Crystal record: LaCo2BO6 (R32)

LaCo2BO6 was modelled from LaNi2BO6 (R32; itself made from LaCrO3 by substitution) by replacing Ni by Co.

GPAW relaxed the cell in PBE, with GPAW's PBE PAW data sets, plane waves to 800 eV, Gaussian smearing of 0.1 eV. A copy was also relaxed with the machine-learned potential MACE-MPA-0.

Computing times, on virtual CPUs of a shared server
Method | k-points | One run
PBE (GPAW) | 8×8×8 | 3.3 min on 8 CPUs
MACE-MPA-0 | n/a | under 1 s on 1 CPU
One run is the wall time to compute the 10-atom cell from scratch, at fixed geometry with those k-points, plus any analysis of its bands, orbitals and charges, which differs between methods.

A machine-learned potential finds that this structure, once disturbed, distorts and gains at least 131 meV per atom. The density of states is a broadened average over interpolated bands, and can be 20% or more from the value at the Fermi level itself. PBE often misses the gap of magnetic compounds like this one. Bulk LaCo2BO6 was computed with parallel spins. At its relaxed geometry under PBE, one antiparallel start ends about 90 meV per magnetic atom higher, and no other order was tried.

The crystal is trigonal (R32). Its primitive cell in POSCAR format:
LaCo2BO6
1.0
2.5198 1.4548 4.8044
-2.5198 1.4548 4.8044
0 -2.9096 4.8044
B O Co La
1 6 2 1
Direct
0.5 0.5 0.5
0.7854 0.5 0.2146
0.5 0.2146 0.7854
0.2146 0.7854 0.5
0.5515 0 0.4485
0.4485 0.5515 0
0 0.4485 0.5515
0.253 0.253 0.253
0.747 0.747 0.747
0 0 0

Formation energy (eV/atom): PBE gives −1.578
Spin moment per atom (μB): PBE gives 0.48
Volume per atom (Å³): PBE gives 10.57, MACE-MPA-0 gives 10.89
Density of states at E_F (states/eV per atom): PBE gives 0.77

It has no band gap in PBE, and the states at the Fermi level are mainly Co d.

At 0 K, MACE-MPA-0 finds it unstable against strain.